Tetragonal TaCo4Ge6 from first principles

TaCo4Ge6 was derived from HfCo4Ge6 (I-42m) by replacing Hf by Ta.

Method
Structure relaxed by r2SCAN in the program VASP. Also run on that structure: the hybrid HSE06 (VASP). Relaxed separately: PBEsol (GPAW) and the machine-learned potential PET-OMat-S.

Computing times, on virtual CPUs of a shared Intel Xeon server
Method | k-points | One run
r2SCAN (VASP) | 7×7×7 | not given
r2SCAN (GPAW) | 7×7×7 | 3.7 min on 8 CPUs
PBEsol (GPAW) | 7×7×7 | 3.7 min on 4 CPUs
v2-sregTM (VASP) | 7×7×7 | not given
SCAN (VASP) | 7×7×7 | not given
HSE06 (VASP) | 6×6×6 | not given
PET-OMat-S | n/a | under 1 s on 1 CPU
PBEsol+DMFT (w2dynamics) | 8×8×8 | not given
One run is the wall time to compute the 11-atom cell from scratch, at fixed geometry with those k-points, plus any analysis of its bands, orbitals and charges, which differs between methods. HSE06 (VASP) takes its exact exchange from every second k-point along each axis. DMFT's k-points and times are for primitive cells, which can have fewer atoms, and one run covers its bands and all the iterations of its loop.

The properties listed below are for a state with no moment on Co. HSE06 tends to make a metal's bands too wide and its moments too large, so a GGA is often nearer to measurement. The density of states is a broadened average over interpolated bands, and can be 20% or more from the value at the Fermi level itself. A review of the runs doubts the density of states, as the average over energy may be far from the value at the Fermi level itself, and can even change the other way.

Structure
The crystal is tetragonal (I-42m). Its primitive cell in fractional coordinates:
a, b, c = 6.06, 6.06, 6.06 Å; α, β, γ = 119.39°, 119.39°, 91.06°
Co 0.6219 0.6219 0.3862
Co 0.3781 0.7643 0
Co 0.2357 0.2357 0.6138
Co 0.7643 0.3781 0
Ge 0.5 0 0.5
Ge 0 0.5 0.5
Ge 0.8633 0.8633 0.304
Ge 0.1367 0.4407 0
Ge 0.5593 0.5593 0.696
Ge 0.4407 0.1367 0
Ta 0 0 0

Properties
Property | Method and value
Formation energy (eV/atom) | r2SCAN gives −0.028, PBEsol gives −0.206, PET-OMat-S gives −0.128
Volume per atom (Å³) | r2SCAN gives 14.44, PBEsol gives 14.33, PET-OMat-S gives 14.84
Bulk modulus (GPa) | PET-OMat-S gives 141
Density of states within 0.4 eV of E_F (states/eV per atom) | r2SCAN gives 0.49, HSE06 gives 0.35, PBEsol gives 0.56

It has no band gap in r2SCAN, and the states at the Fermi level are mainly Co d. It has none in HSE06 either. Dynamical mean-field theory (PBEsol+DMFT in w2dynamics; U = 7.3 eV and J = 0.88 eV on Co d) describes the paramagnet at 600 K. Such results depend on U and J. The paramagnet is a Fermi liquid. It has a mass enhancement of 1.2 and no large unscreened d moment.

Stability
At 0 K, PET-OMat-S finds no imaginary vibration at the zone centre.